Computed properties of Ti3Ru2 (P4/mmm)

The starting structure is a calculated one from the Alexandria database (agm005530471).

Structure relaxed by r2SCAN in our DFT code. Also run on that structure: the hybrid HSE06 (our DFT code). Relaxed separately: PBEsol (our DFT code) and the machine-learned potential MACE-MPA-0.

Computing times, on virtual CPUs of a shared AMD EPYC server
Method | k-points | One run
r2SCAN (our DFT code) | 10×10×2 | 50 s on 1 CPU
r2SCAN (VASP) | 10×10×2 | not given
PBEsol (our DFT code) | 10×10×2 | 31 s on 1 CPU
r2SCAN+D3(BJ)-ATM (our DFT code) | 10×10×2 | 82 s on 1 CPU
HSE06 (our DFT code) | 10×10×2 | 53 s on 6 CPUs
HSE12 (our DFT code) | 10×10×2 | 44 s on 6 CPUs
MACE-MPA-0 | n/a | under 1 s on 1 CPU
One run is the wall time to compute the 10-atom cell from scratch, at fixed geometry with those k-points, plus any analysis of its bands, orbitals and charges, which differs between methods.

HSE06 tends to make a metal's bands too wide and its moments too large, so a GGA is often nearer to measurement. The density of states is a broadened average over interpolated bands, and can be 20% or more from the value at the Fermi level itself.

The crystal is tetragonal (P4/mmm). Its primitive cell in POSCAR format:
Ti3Ru2
1.0
3.0644 0 0
0 3.0644 0
0 0 15.9048
Ti Ru
6 4
Direct
0 0 0
0.5 0.5 0.5
0 0 0.1931
0 0 0.8069
0 0 0.3844
0 0 0.6156
0.5 0.5 0.0964
0.5 0.5 0.9036
0.5 0.5 0.2899
0.5 0.5 0.7101

Property | r2SCAN | HSE06 | PBEsol | MACE-MPA-0
Formation energy (eV/atom) | −0.675 | n/a | −0.608 | −0.615
Volume per atom (Å³) | 14.94 | n/a | 14.58 | 15.04
Bulk modulus (GPa) | n/a | n/a | 196 | 194
Density of states at E_F (states/eV per atom) | 0.57 | 0.39 | 0.61 | n/a
Shear modulus (GPa) | n/a | n/a | 98 | 87
Debye temperature from elasticity (K) | n/a | n/a | 480 | 455
Highest phonon at Γ (cm⁻¹) | n/a | n/a | 366 | 330

It has no band gap in r2SCAN, and the states at the Fermi level are mainly Ti d. It has none in HSE06 or HSE12 either.

At 0 K, PBEsol finds no imaginary vibration at the zone centre.